Relaxed structures from a DFT study of Cl on O's site in ZrO2 (P21/c)

They can include metastable forms and reference structures, such as a clean host or a free molecule. Learned potentials proposed many of the starting structures, and made any amorphous part.

A periodic cell (ClO47Zr24, charge -1), relaxed in HSE06:
72
Lattice="6.0144 -5.2253 -5.2696 6.0144 5.2253 -5.2696 3.4302 0 10.5104" pbc="T T T"
O 8.581 0.922 -7.121
Zr 10.374 -0.181 -6.796
Zr 7.373 -2.84 -6.406
Zr 7.366 2.375 -6.387
O 9.084 -1.696 -6.075
O 10.72 1.31 -5.291
O 11.416 -1.324 -5.162
O 6.23 3.966 -5.17
O 6.265 -1.287 -5.139
O 8.192 -3.66 -4.698
O 8.051 1.76 -4.471
Zr 9.813 -2.41 -4.221
Zr 9.772 2.829 -4.125
Zr 12.062 0.208 -3.808
Zr 6.911 0.22 -3.736
O 8.61 -0.893 -3.447
O 5.326 -3.86 -2.805
O 5.336 1.336 -2.781
O 10.501 1.331 -2.743
O 5.83 3.835 -2.566
O 10.947 -1.358 -2.544
O 5.751 -1.306 -2.49
Cl 8.24 -3.529 -2.167
O 2.55 0.937 -1.947
O 12.845 0.865 -1.883
O 7.712 0.954 -1.905
Zr 14.555 -0.22 -1.585
Zr 4.208 -0.194 -1.54
Zr 9.379 -0.236 -1.543
Zr 6.495 2.382 -1.135
Zr 6.295 -2.793 -0.964
O 3.007 -1.673 -0.772
O 8.217 3.503 -0.78
O 8.057 -1.463 -0.617
O 4.951 1.273 -0.176
O 10.095 1.236 -0.126
O 10.544 -1.307 0.084
O 5.29 -1.246 0.168
O 7.221 -3.45 0.819
O 7.302 1.673 0.751
O 12.423 1.695 0.765
Zr 8.954 -2.348 1.08
Zr 8.981 2.81 1.094
Zr 0.849 0.19 1.483
Zr 6.121 0.211 1.498
Zr 11.246 0.201 1.525
O 12.954 -0.9 1.801
O 7.778 4.318 1.792
O 2.564 -0.884 1.945
O 7.764 -0.944 1.93
O 4.659 1.298 2.437
O 9.637 -3.88 2.468
O 9.661 1.33 2.494
O 10.125 -1.331 2.716
O 10.104 3.881 2.722
O 4.97 -1.388 2.771
O 6.884 0.894 3.422
Zr 8.552 -0.24 3.741
Zr 3.497 -0.337 3.757
Zr 5.655 2.381 4.109
Zr 5.661 -2.9 4.155
O 7.354 3.497 4.418
O 7.346 -1.731 4.472
O 9.199 -3.948 5.096
O 4.092 1.225 5.112
O 9.215 1.262 5.116
O 4.549 -1.322 5.378
O 6.4 1.715 6.006
Zr 8.097 2.82 6.329
Zr 8.112 -2.379 6.353
Zr 5.198 0.225 6.75
O 6.878 -0.909 7.073

A periodic cell (ClO47Zr24, net moment 1 μB), relaxed in HSE06:
72
Lattice="6.0144 -5.2253 -5.2696 6.0144 5.2253 -5.2696 3.4302 0 10.5104" pbc="T T T"
O 8.542 0.861 -7.103
Zr 10.281 -0.216 -6.824
Zr 7.322 -2.801 -6.37
Zr 7.374 2.379 -6.389
O 9.068 -1.731 -6.085
O 10.787 1.226 -5.348
O 11.423 -1.26 -5.197
O 6.26 3.958 -5.199
O 6.254 -1.273 -5.146
O 8.09 -3.489 -4.415
O 8.056 1.787 -4.441
Zr 9.833 -2.387 -4.199
Zr 9.849 2.81 -4.204
Zr 12.052 0.22 -3.767
Zr 6.917 0.219 -3.744
O 8.647 -0.865 -3.462
O 5.378 -3.867 -2.792
O 5.343 1.365 -2.77
O 10.492 1.318 -2.731
O 10.971 -1.369 -2.558
O 5.825 3.862 -2.579
O 5.743 -1.278 -2.541
O 7.63 0.814 -1.803
O 12.811 0.765 -1.82
O 2.478 0.893 -1.819
Zr 14.572 -0.231 -1.606
Zr 4.213 -0.128 -1.554
Zr 9.384 -0.251 -1.543
Cl 7.474 -4.672 -1.334
Zr 6.532 2.414 -1.144
Zr 6.249 -2.609 -0.983
O 3.091 -1.751 -0.853
O 8.405 3.316 -0.912
O 8.193 -1.765 -0.811
O 4.926 1.365 -0.156
O 10.101 1.214 -0.113
O 10.538 -1.308 0.088
O 5.314 -1.066 0.117
O 12.416 1.714 0.792
O 7.238 1.815 0.809
O 7.069 -3.295 0.983
Zr 8.908 -2.385 1.084
Zr 9.009 2.815 1.059
Zr 0.89 0.166 1.424
Zr 11.207 0.19 1.506
Zr 6.096 0.289 1.495
O 7.831 4.4 1.711
O 12.945 -0.883 1.775
O 2.67 -0.829 1.835
O 7.837 -0.771 1.769
O 9.617 -3.872 2.474
O 4.49 1.315 2.502
O 9.652 1.347 2.493
O 5.088 -1.422 2.693
O 10.1 -1.347 2.729
O 10.127 3.875 2.698
O 6.78 0.841 3.462
Zr 3.691 -0.368 3.716
Zr 8.531 -0.213 3.716
Zr 5.683 -2.925 4.144
Zr 5.622 2.408 4.159
O 7.404 -1.8 4.394
O 7.385 3.445 4.386
O 9.221 -3.976 5.089
O 4.084 1.207 5.125
O 9.209 1.261 5.11
O 4.635 -1.319 5.359
O 6.375 1.762 6.068
Zr 8.109 2.82 6.318
Zr 8.103 -2.386 6.353
Zr 5.191 0.231 6.77
O 6.908 -0.842 7.036

A periodic cell (ClO47Zr24, charge +1), relaxed in DD-RSH-CAM:
72
Lattice="6.0144 -5.2253 -5.2696 6.0144 5.2253 -5.2696 3.4302 0 10.5104" pbc="T T T"
O 8.566 0.903 -7.129
Zr 10.264 -0.212 -6.822
Zr 7.33 -2.8 -6.362
Zr 7.363 2.384 -6.402
O 9.054 -1.702 -6.052
O 10.879 1.336 -5.407
O 11.386 -1.236 -5.183
O 6.238 3.952 -5.181
O 6.231 -1.278 -5.12
O 8.083 1.741 -4.473
O 8.107 -3.526 -4.438
Zr 9.828 -2.385 -4.192
Zr 9.772 2.819 -4.162
Zr 12.073 0.245 -3.78
Zr 6.917 0.219 -3.745
O 8.624 -0.898 -3.439
O 5.431 -3.831 -2.797
O 10.49 1.311 -2.768
O 5.36 1.358 -2.782
O 5.8 3.867 -2.566
O 10.95 -1.365 -2.546
O 5.748 -1.265 -2.491
O 12.823 0.805 -1.86
O 2.502 0.935 -1.852
O 7.657 0.846 -1.836
Zr 9.397 -0.235 -1.563
Zr 14.555 -0.237 -1.609
Zr 4.181 -0.134 -1.542
Cl 7.46 -4.676 -1.34
Zr 6.534 2.405 -1.144
Zr 6.312 -2.559 -1.003
O 8.392 3.337 -0.886
O 8.168 -1.766 -0.83
O 3.038 -1.695 -0.791
O 4.95 1.321 -0.156
O 10.125 1.221 -0.138
O 10.502 -1.303 0.092
O 5.311 -1.185 0.128
O 12.441 1.684 0.761
O 7.248 1.778 0.779
O 7.107 -3.297 0.955
Zr 8.926 -2.392 1.1
Zr 8.995 2.816 1.056
Zr 0.875 0.167 1.414
Zr 11.211 0.197 1.503
Zr 6.109 0.28 1.505
O 7.808 4.375 1.731
O 12.927 -0.902 1.814
O 7.828 -0.798 1.781
O 2.658 -0.854 1.864
O 9.636 -3.872 2.466
O 4.503 1.302 2.499
O 9.671 1.343 2.473
O 5.056 -1.423 2.711
O 10.09 -1.342 2.749
O 10.104 3.879 2.708
O 6.802 0.873 3.418
Zr 3.686 -0.365 3.737
Zr 8.53 -0.211 3.713
Zr 5.694 -2.926 4.146
Zr 5.629 2.408 4.153
O 7.38 -1.763 4.423
O 7.356 3.482 4.421
O 9.233 -3.981 5.077
O 4.098 1.209 5.117
O 9.23 1.266 5.094
O 4.62 -1.313 5.365
O 6.391 1.73 6.035
Zr 8.088 -2.381 6.345
Zr 8.095 2.82 6.328
Zr 5.197 0.235 6.773
O 6.896 -0.878 7.082

A periodic cell (ClO47Zr24, net moment 1 μB), relaxed in DD-RSH-CAM:
72
Lattice="6.0144 -5.2253 -5.2696 6.0144 5.2253 -5.2696 3.4302 0 10.5104" pbc="T T T"
O 8.593 0.94 -7.157
Zr 10.305 -0.194 -6.8
Zr 7.363 -2.83 -6.412
Zr 7.367 2.369 -6.399
O 9.053 -1.668 -6.034
O 10.757 1.304 -5.323
O 11.387 -1.278 -5.155
O 6.217 3.951 -5.169
O 6.239 -1.296 -5.118
O 8.2 -3.672 -4.697
O 8.08 1.717 -4.514
Zr 9.813 -2.406 -4.204
Zr 9.761 2.818 -4.133
Zr 12.052 0.221 -3.778
Zr 6.912 0.224 -3.742
O 8.587 -0.934 -3.405
O 5.415 -3.89 -2.809
O 10.516 1.321 -2.756
O 5.365 1.367 -2.792
O 10.923 -1.365 -2.526
O 5.718 -1.277 -2.485
O 5.841 3.912 -2.538
Cl 8.174 -3.648 -2.097
O 2.563 0.981 -1.968
O 12.866 0.89 -1.91
O 7.731 0.99 -1.929
Zr 14.542 -0.236 -1.598
Zr 4.187 -0.169 -1.532
Zr 9.368 -0.235 -1.534
Zr 6.513 2.412 -1.15
Zr 6.281 -2.704 -0.958
O 2.986 -1.651 -0.751
O 8.21 3.586 -0.759
O 8.052 -1.46 -0.608
O 4.976 1.312 -0.198
O 10.115 1.237 -0.138
O 10.516 -1.319 0.103
O 5.254 -1.214 0.187
O 12.459 1.646 0.743
O 7.328 1.671 0.703
O 7.238 -3.506 0.779
Zr 8.939 -2.359 1.086
Zr 8.979 2.823 1.097
Zr 0.859 0.179 1.393
Zr 6.139 0.237 1.484
Zr 11.23 0.195 1.511
O 7.739 4.277 1.835
O 7.741 -0.972 1.946
O 12.922 -0.941 1.851
O 2.564 -0.912 1.95
O 4.654 1.291 2.424
O 9.652 -3.883 2.453
O 9.68 1.331 2.472
O 10.1 -1.325 2.736
O 10.085 3.882 2.727
O 4.99 -1.412 2.777
O 6.909 0.931 3.374
Zr 8.539 -0.241 3.748
Zr 3.578 -0.379 3.757
Zr 5.661 2.377 4.109
Zr 5.679 -2.914 4.162
O 7.333 -1.711 4.514
O 7.327 3.532 4.463
O 9.232 -3.966 5.072
O 4.136 1.198 5.093
O 9.231 1.265 5.101
O 4.555 -1.34 5.392
O 6.434 1.681 5.975
Zr 8.084 2.824 6.336
Zr 8.096 -2.38 6.371
Zr 5.209 0.231 6.75
O 6.856 -0.935 7.113

A periodic cell (ClO47Zr24, charge -1), relaxed in DD-RSH-CAM:
72
Lattice="6.0144 -5.2253 -5.2696 6.0144 5.2253 -5.2696 3.4302 0 10.5104" pbc="T T T"
O 8.596 0.944 -7.144
Zr 10.371 -0.181 -6.795
Zr 7.38 -2.842 -6.407
Zr 7.374 2.375 -6.389
O 9.071 -1.679 -6.049
O 10.735 1.323 -5.303
O 11.401 -1.318 -5.152
O 6.211 3.967 -5.157
O 6.245 -1.285 -5.127
O 8.2 -3.664 -4.713
O 8.067 1.744 -4.49
Zr 9.805 -2.403 -4.216
Zr 9.771 2.826 -4.123
Zr 12.068 0.213 -3.807
Zr 6.916 0.223 -3.741
O 8.602 -0.899 -3.43
O 5.335 -3.867 -2.819
O 5.353 1.331 -2.795
O 10.518 1.327 -2.751
O 5.811 3.833 -2.563
O 10.929 -1.356 -2.53
O 5.734 -1.309 -2.477
Cl 8.245 -3.53 -2.174
O 2.57 0.964 -1.971
O 12.866 0.892 -1.91
O 7.718 0.967 -1.92
Zr 14.55 -0.222 -1.582
Zr 4.202 -0.195 -1.539
Zr 9.374 -0.237 -1.539
Zr 6.497 2.38 -1.141
Zr 6.301 -2.79 -0.965
O 8.211 3.506 -0.763
O 2.993 -1.649 -0.745
O 8.055 -1.455 -0.606
O 4.966 1.275 -0.192
O 10.111 1.236 -0.14
O 10.529 -1.312 0.102
O 5.282 -1.25 0.18
O 7.311 1.656 0.727
O 12.443 1.666 0.737
O 7.23 -3.463 0.799
Zr 8.946 -2.344 1.085
Zr 8.973 2.808 1.099
Zr 0.859 0.187 1.476
Zr 6.125 0.22 1.494
Zr 11.25 0.201 1.524
O 12.933 -0.925 1.828
O 7.762 4.299 1.811
O 7.747 -0.961 1.946
O 2.555 -0.898 1.962
O 4.679 1.305 2.424
O 9.656 -3.883 2.454
O 9.679 1.33 2.48
O 10.105 -1.327 2.729
O 10.087 3.881 2.737
O 4.951 -1.393 2.785
O 6.91 0.926 3.389
Zr 8.547 -0.239 3.744
Zr 3.492 -0.347 3.766
Zr 5.656 2.378 4.105
Zr 5.665 -2.905 4.152
O 7.333 3.525 4.446
O 7.325 -1.702 4.498
O 9.217 -3.946 5.079
O 4.115 1.215 5.1
O 9.234 1.266 5.101
O 4.529 -1.327 5.393
O 6.422 1.683 5.977
Zr 8.092 2.822 6.332
Zr 8.107 -2.379 6.356
Zr 5.203 0.227 6.748
O 6.856 -0.94 7.106

A periodic cell (ClO47Zr24, net moment 1 μB), relaxed in DD-RSH-CAM:
72
Lattice="6.0144 -5.2253 -5.2696 6.0144 5.2253 -5.2696 3.4302 0 10.5104" pbc="T T T"
O 8.558 0.889 -7.128
Zr 10.28 -0.214 -6.821
Zr 7.331 -2.801 -6.37
Zr 7.376 2.375 -6.393
O 9.056 -1.701 -6.055
O 10.794 1.236 -5.355
O 11.41 -1.256 -5.185
O 6.244 3.955 -5.184
O 6.238 -1.279 -5.13
O 8.072 1.754 -4.472
O 8.111 -3.523 -4.447
Zr 9.831 -2.387 -4.199
Zr 9.836 2.804 -4.207
Zr 12.058 0.228 -3.77
Zr 6.922 0.217 -3.745
O 8.63 -0.896 -3.436
O 5.381 -3.869 -2.819
O 5.358 1.36 -2.785
O 10.51 1.314 -2.743
O 5.808 3.865 -2.567
O 10.954 -1.37 -2.546
O 5.717 -1.267 -2.527
O 2.497 0.931 -1.852
O 7.651 0.846 -1.838
O 12.831 0.796 -1.847
Zr 14.566 -0.237 -1.608
Zr 4.2 -0.125 -1.552
Zr 9.384 -0.25 -1.545
Cl 7.491 -4.637 -1.375
Zr 11.706 2.293 -1.122
Zr 6.537 2.414 -1.149
Zr 6.262 -2.596 -0.978
O 8.39 3.339 -0.883
O 3.068 -1.723 -0.827
O 8.191 -1.714 -0.772
O 4.943 1.37 -0.172
O 10.12 1.214 -0.124
O 10.532 -1.312 0.103
O 5.287 -1.067 0.134
O 12.434 1.685 0.766
O 7.256 1.775 0.777
O 7.09 -3.318 0.961
Zr 8.907 -2.376 1.089
Zr 9 2.814 1.06
Zr 0.892 0.166 1.42
Zr 11.215 0.192 1.507
Zr 6.1 0.289 1.496
O 7.811 4.367 1.738
O 2.661 -0.862 1.847
O 12.924 -0.915 1.809
O 7.816 -0.802 1.805
O 9.633 -3.875 2.461
O 4.508 1.306 2.49
O 9.669 1.341 2.479
O 5.07 -1.427 2.709
O 10.086 -1.342 2.748
O 10.11 3.876 2.709
O 6.803 0.876 3.433
Zr 3.679 -0.376 3.717
Zr 8.525 -0.215 3.721
Zr 5.629 2.405 4.157
O 7.382 -1.77 4.427
O 7.365 3.478 4.42
O 9.242 -3.978 5.071
O 4.111 1.201 5.11
O 9.224 1.263 5.097
O 4.615 -1.321 5.365
O 6.396 1.731 6.04
Zr 8.1 2.822 6.324
Zr 8.095 -2.383 6.358
Zr 5.195 0.233 6.769
O 6.884 -0.872 7.067
